Relaxed structures: AgCNS

In AgCNS, one S atom in 16 was replaced by Se or Sb. All runs used one cell of 64 atoms, in which the atoms and the lattice relaxed.

AgCNS (Pnnm), relaxed in HSE06:
{"group": "Pnnm", "cell": {"a": 7.197, "b": 11.467, "c": 4.271}, "sites": [["Ag", "4g", 0.2014, 0.1585, 0], ["C", "4g", 0.1674, 0.3801, 0.5], ["N", "4g", 0.244, 0.4689, 0.5], ["S", "4g", 0.0579, 0.2527, 0.5]]}

AgCNS (Pnnm), relaxed in r2SCAN+D4:
{"group": "Pnnm", "cell": {"a": 6.927, "b": 11.221, "c": 4.005}, "sites": [["Ag", "4g", 0.1617, 0.1392, 0], ["C", "4g", 0.147, 0.371, 0.5], ["N", "4g", 0.2486, 0.454, 0.5], ["S", "4g", 0.0101, 0.2509, 0.5]]}

Se substituting for S in AgCNS (Pnnm), 1 in 16, relaxed in HSE06:
64
Lattice="-7.2178 -0.0113 -8.5672 7.2178 0.0113 -8.5672 -0.0179 -11.4875 0" pbc="T T T"
S 0.41 -8.591 -14.977
N -1.781 -5.409 -14.985
C -1.238 -4.386 -14.984
S -0.459 -2.922 -14.983
C 1.182 -7.123 -14.93
N 1.723 -6.1 -14.894
N -1.876 -11.144 -12.838
C -2.416 -10.12 -12.838
Ag 1.448 -9.658 -12.837
S -3.192 -8.654 -12.84
S 3.179 -2.827 -12.818
Ag -1.478 -1.834 -12.841
C 2.398 -1.365 -12.818
N 1.853 -0.342 -12.819
Ag -5.131 -3.932 -10.792
S 0.423 -8.574 -10.701
Ag -2.146 -7.564 -10.716
Ag 5.053 -7.577 -10.712
C 1.207 -7.112 -10.698
N 1.755 -6.092 -10.694
N -1.747 -5.389 -10.694
C -1.2 -4.369 -10.703
Ag 2.137 -3.917 -10.693
S -0.416 -2.906 -10.716
N -1.836 -11.117 -8.567
N 5.353 -11.145 -8.567
C -2.391 -10.099 -8.567
C 4.812 -10.121 -8.567
Ag 1.461 -9.656 -8.567
Ag -5.748 -9.601 -8.567
S 4.035 -8.655 -8.567
S -3.179 -8.639 -8.567
Se -3.999 -2.936 -8.567
S 3.181 -2.833 -8.567
Ag -1.436 -1.807 -8.567
Ag 5.745 -1.837 -8.567
C 2.404 -1.368 -8.567
C -4.841 -1.328 -8.567
N -5.371 -0.301 -8.567
N 1.861 -0.344 -8.567
S 0.423 -8.574 -6.433
Ag -2.146 -7.564 -6.419
Ag 5.053 -7.577 -6.422
C 1.207 -7.112 -6.437
N 1.755 -6.092 -6.441
N -1.747 -5.389 -6.441
C -1.2 -4.369 -6.431
Ag 2.137 -3.917 -6.441
S -0.416 -2.906 -6.418
Ag -5.131 -3.932 -6.342
N -1.876 -11.144 -4.297
C -2.416 -10.12 -4.296
Ag 1.448 -9.658 -4.298
S -3.192 -8.654 -4.295
S 3.179 -2.827 -4.316
Ag -1.478 -1.834 -4.294
C 2.398 -1.365 -4.317
N 1.853 -0.342 -4.315
S 0.41 -8.591 -2.158
C 1.182 -7.123 -2.204
N 1.723 -6.1 -2.241
C -1.238 -4.386 -2.151
S -0.459 -2.922 -2.152
N -1.781 -5.409 -2.149

Se substituting for S in AgCNS (Pnnm), 1 in 16, relaxed in PBEsol:
64
Lattice="-6.9131 -0.013 -8.2207 6.9131 0.013 -8.2207 -0.0205 -11.2975 0" pbc="T T T"
S 0.303 -8.481 -14.371
N -1.736 -5.319 -14.379
C -1.161 -4.296 -14.376
S -0.357 -2.846 -14.376
C 1.101 -7.029 -14.327
N 1.679 -6.009 -14.292
N -1.775 -10.956 -12.317
C -2.347 -9.933 -12.316
Ag 1.341 -9.534 -12.314
S -3.146 -8.48 -12.317
S 3.131 -2.804 -12.296
Ag -1.367 -1.759 -12.323
C 2.324 -1.356 -12.297
N 1.747 -0.336 -12.299
Ag -4.877 -3.917 -10.385
S 0.317 -8.457 -10.267
Ag -2.107 -7.394 -10.278
Ag 4.789 -7.409 -10.28
C 1.127 -7.011 -10.264
N 1.71 -5.994 -10.26
N -1.7 -5.296 -10.258
C -1.12 -4.276 -10.269
Ag 2.092 -3.894 -10.26
S -0.314 -2.828 -10.284
N 5.15 -10.959 -8.221
N -1.733 -10.927 -8.221
C -2.323 -9.913 -8.221
C 4.577 -9.935 -8.221
Ag -5.559 -9.498 -8.221
Ag 1.352 -9.536 -8.221
S -3.137 -8.468 -8.221
S 3.778 -8.482 -8.221
Se -3.747 -2.928 -8.221
S 3.13 -2.813 -8.221
Ag 5.55 -1.765 -8.221
Ag -1.307 -1.724 -8.221
C 2.329 -1.362 -8.221
C -4.611 -1.336 -8.221
N -5.171 -0.309 -8.221
N 1.754 -0.34 -8.221
S 0.317 -8.457 -6.174
Ag -2.107 -7.394 -6.164
Ag 4.789 -7.409 -6.161
C 1.127 -7.011 -6.178
N 1.71 -5.994 -6.181
N -1.7 -5.296 -6.183
C -1.12 -4.276 -6.172
Ag 2.092 -3.894 -6.181
S -0.314 -2.828 -6.158
Ag -4.877 -3.917 -6.057
N -1.775 -10.956 -4.125
C -2.347 -9.933 -4.125
Ag 1.341 -9.534 -4.127
S -3.146 -8.48 -4.124
S 3.131 -2.804 -4.146
Ag -1.367 -1.759 -4.118
C 2.324 -1.356 -4.144
N 1.747 -0.336 -4.142
S 0.303 -8.481 -2.07
C 1.101 -7.029 -2.114
N 1.679 -6.009 -2.15
N -1.736 -5.319 -2.062
C -1.161 -4.296 -2.065
S -0.357 -2.846 -2.066

Se substituting for S in AgCNS (Pnnm), 1 in 16, relaxed in r2SCAN+D4:
64
Lattice="-6.9533 -0.0013 -8.0309 6.9533 0.0013 -8.0309 -0.0017 -11.2234 0" pbc="T T T"
S 0.057 -8.419 -14.04
C 1.003 -7.071 -13.991
N 1.707 -6.14 -13.951
N -1.735 -5.103 -14.041
C -1.036 -4.168 -14.041
S -0.094 -2.817 -14.044
N -1.753 -10.709 -12.03
C -2.46 -9.779 -12.033
Ag 1.11 -9.664 -12.029
S -3.413 -8.435 -12.036
S 3.42 -2.779 -12.012
Ag -1.111 -1.557 -12.024
C 2.462 -1.438 -12.021
N 1.751 -0.512 -12.028
Ag -4.665 -4.055 -10.162
Ag -2.355 -7.166 -10.052
Ag 4.589 -7.181 -10.051
S 0.075 -8.403 -10.03
C 1.031 -7.061 -10.03
N 1.741 -6.134 -10.027
N -1.682 -5.105 -10.047
C -0.987 -4.168 -10.046
Ag 2.351 -4.054 -10.03
S -0.048 -2.814 -10.041
N -1.746 -10.685 -8.031
N 5.204 -10.713 -8.031
C -2.452 -9.755 -8.031
C 4.503 -9.78 -8.031
Ag 1.141 -9.657 -8.031
Ag -5.817 -9.604 -8.031
S -3.4 -8.407 -8.031
S 3.557 -8.43 -8.031
Se -3.521 -2.899 -8.031
S 3.407 -2.793 -8.031
Ag 5.819 -1.573 -8.031
Ag -1.095 -1.536 -8.031
C -4.544 -1.413 -8.031
C 2.459 -1.447 -8.031
N -5.236 -0.476 -8.031
N 1.753 -0.517 -8.031
S 0.075 -8.403 -6.032
Ag -2.355 -7.166 -6.01
Ag 4.589 -7.181 -6.011
C 1.031 -7.061 -6.032
N 1.741 -6.134 -6.035
N -1.682 -5.105 -6.015
C -0.987 -4.168 -6.015
Ag 2.351 -4.054 -6.032
S -0.048 -2.814 -6.021
Ag -4.665 -4.055 -5.9
S 3.42 -2.779 -4.05
N -1.753 -10.709 -4.032
C -2.46 -9.779 -4.029
Ag 1.11 -9.664 -4.033
S -3.413 -8.435 -4.026
Ag -1.111 -1.557 -4.037
C 2.462 -1.438 -4.041
N 1.751 -0.512 -4.034
C 1.003 -7.071 -2.071
N 1.707 -6.14 -2.11
S 0.057 -8.419 -2.022
N -1.735 -5.103 -2.021
C -1.036 -4.168 -2.021
S -0.094 -2.817 -2.018

Sb substituting for S in AgCNS (Pnnm), 1 in 16, spin-polarized, relaxed in HSE06:
64
Lattice="-7.3273 -0.0294 -8.4467 7.3273 0.0294 -8.4467 -0.0479 -11.5674 0" pbc="T T T"
N -1.878 -5.49 -14.752
C -1.347 -4.46 -14.752
S -0.576 -2.991 -14.758
S 0.366 -8.644 -14.738
C 1.092 -7.164 -14.578
N 1.602 -6.13 -14.465
S 3.204 -2.857 -12.774
C 2.441 -1.385 -12.72
N 1.913 -0.355 -12.684
N -1.968 -11.258 -12.63
C -2.492 -10.225 -12.623
Ag 1.474 -9.759 -12.649
S -3.257 -8.753 -12.617
Ag -1.537 -1.861 -12.594
S 0.461 -8.602 -10.556
Ag -2.099 -7.584 -10.593
Ag 5.094 -7.647 -10.577
C 1.266 -7.151 -10.563
N 1.826 -6.137 -10.565
C -1.12 -4.4 -10.561
Ag 2.199 -3.952 -10.614
S -0.329 -2.942 -10.578
N -1.675 -5.417 -10.546
Ag -5.388 -4.011 -10.529
N 5.357 -11.254 -8.447
N -1.772 -11.114 -8.447
C 4.837 -10.22 -8.447
C -2.362 -10.116 -8.447
Ag 1.499 -9.741 -8.447
Ag -5.744 -9.478 -8.447
S -3.177 -8.667 -8.447
S 4.079 -8.743 -8.447
Sb -3.974 -2.973 -8.447
S 3.194 -2.861 -8.447
Ag 5.742 -1.867 -8.447
Ag -1.538 -1.781 -8.447
C 2.433 -1.386 -8.447
C -5.01 -1.138 -8.447
N 1.909 -0.353 -8.447
N -5.548 -0.116 -8.447
Ag -5.388 -4.011 -6.365
S 0.461 -8.602 -6.338
Ag -2.099 -7.584 -6.301
Ag 5.094 -7.647 -6.317
C 1.266 -7.151 -6.33
N 1.826 -6.137 -6.328
N -1.675 -5.417 -6.347
C -1.12 -4.4 -6.333
Ag 2.199 -3.952 -6.279
S -0.329 -2.942 -6.316
N -1.968 -11.258 -4.264
C -2.492 -10.225 -4.27
S -3.257 -8.753 -4.276
Ag -1.537 -1.861 -4.3
Ag 1.474 -9.759 -4.244
C 2.441 -1.385 -4.174
N 1.913 -0.355 -4.209
S 3.204 -2.857 -4.119
N 1.602 -6.13 -2.428
C 1.092 -7.164 -2.315
S 0.366 -8.644 -2.155
N -1.878 -5.49 -2.141
C -1.347 -4.46 -2.142
S -0.576 -2.991 -2.136

Sb substituting for S in AgCNS (Pnnm), 1 in 16, spin-polarized, relaxed in PBEsol:
64
Lattice="-6.9459 -0.0199 -8.2057 6.9459 0.0199 -8.2057 -0.0317 -11.2844 0" pbc="T T T"
S 0.241 -8.464 -14.308
C -1.192 -4.295 -14.334
S -0.358 -2.863 -14.341
C 1.031 -7.024 -14.098
N 1.606 -6.014 -13.94
N -1.792 -10.943 -12.279
C -2.383 -9.929 -12.276
Ag 1.297 -9.577 -12.281
S -3.207 -8.49 -12.272
S 3.193 -2.816 -12.265
Ag -1.339 -1.753 -12.282
C 2.365 -1.381 -12.265
N 1.767 -0.373 -12.271
Ag -4.896 -3.965 -10.377
Ag -2.109 -7.358 -10.287
Ag 4.747 -7.389 -10.278
N -1.635 -5.276 -10.274
N 5.16 -5.288 -10.281
C -1.045 -4.262 -10.275
S -0.237 -2.814 -10.268
S 0.303 -8.455 -10.246
C 1.14 -7.024 -10.233
N 1.744 -6.018 -10.217
Ag 2.145 -3.922 -10.247
N 5.139 -10.95 -8.206
N -1.688 -10.839 -8.206
C 4.568 -9.926 -8.206
C -2.312 -9.844 -8.206
Ag 1.336 -9.562 -8.206
Ag -5.582 -9.312 -8.206
S 3.762 -8.476 -8.206
S -3.148 -8.409 -8.206
Sb -3.723 -2.995 -8.206
S 3.182 -2.826 -8.206
Ag 5.607 -1.76 -8.206
Ag -1.378 -1.69 -8.206
C 2.358 -1.388 -8.206
C -4.772 -1.177 -8.206
N 1.764 -0.376 -8.206
N -5.324 -0.146 -8.206
S 0.303 -8.455 -6.166
C 1.14 -7.024 -6.178
N 1.744 -6.018 -6.194
Ag 2.145 -3.922 -6.164
Ag -2.109 -7.358 -6.124
Ag 4.747 -7.389 -6.134
N -1.635 -5.276 -6.137
N 5.16 -5.288 -6.13
C -1.045 -4.262 -6.137
S -0.237 -2.814 -6.143
Ag -4.896 -3.965 -6.035
N -1.792 -10.943 -4.132
C -2.383 -9.929 -4.135
Ag 1.297 -9.577 -4.13
S -3.207 -8.49 -4.14
S 3.193 -2.816 -4.146
Ag -1.339 -1.753 -4.13
C 2.365 -1.381 -4.146
N 1.767 -0.373 -4.14
N 1.606 -6.014 -2.472
C 1.031 -7.024 -2.313
S 0.241 -8.464 -2.103
C -1.192 -4.295 -2.077
S -0.358 -2.863 -2.071
